Orthorhombic Cs2CoP2 from first principles

The starting structure is that of Cs2PdAs2 (Cmcm), with Pd replaced by Co, and As replaced by P.

Method
VASP relaxed the atoms and the lattice in PBE, with PBE PAW potentials (P, Co, Cs_sv), a 520 eV cutoff, Gaussian smearing of 0.1 eV and 4×4×5 k-points along the computed cell's own vectors. The spins are collinear and spin–orbit coupling is left out, so no moment has an orbital part. An atom's moment is the part within a sphere round it, so the atoms' moments needn't add up to the cell's. In a test, such moments on V to Ni lay typically 0.2 to 0.4 μB from measured ordered moments. In a test, a search of spin orders like the one below ended with antiparallel spins for three in four known antiferromagnets, and with parallel ones for seven in eight ferromagnets.

Computing times, on virtual CPUs of a shared server
Method | k-points | Work | Runs | Total CPU time
PBE (VASP) | 4×4×5 | 1 cell of 10 atoms, relaxed | 7 | 4.4 h
A total includes any relaxation, mostly from another method's geometry, and further runs for band edges, spin states, other properties or references, whose cells and meshes can differ.

The PBE formation energy is against the pure elements, each relaxed by the same method, and has no fitted corrections. In a test on known compounds, such values lay typically 0.05 eV per atom from measured enthalpies, and over 0.18 in one case of ten. It doesn't show whether the crystal is stable against other compounds.

Results
Property | Method and value
Net spin moment of the 10-atom cell | PBE gives 2.00 μB
Formation energy | PBE gives −0.357 eV/atom
Volume | PBE gives 30.98 Å³ per atom

In PBE the state given has parallel spins, and no gap or one of under 0.1 eV. Its spins started with sizes of 2.5 μB on Co. The crystal was first relaxed from a start with parallel spins, and two other patterns of signs were then tried at that geometry. The first state is the one given. The nearest other had antiparallel spins that cancel, and lay within 1 meV per atom of Co of it, above or below. So small a difference leaves the true order open. The relaxation kept the symmetry of the atoms and their starting spins. Any distortions of under 0.02 Å were then averaged out.

Structure
The crystal is orthorhombic, Cmcm (No. 63), with a = 7.025 Å, b = 15.517 Å, c = 5.683 Å. These and the sites are of the conventional cell, and the computed one has 10 atoms.

Element | Site | Position | Spin moment in PBE (μB)
P | 8g | 0.1555, 0.0900, 1/4 | 0.00
Co | 4a | 0, 0, 0 | 1.03
Cs | 4c | 0, 0.2128, 3/4 | 0.00
Cs | 4c | 0, 0.4165, 1/4 | 0.00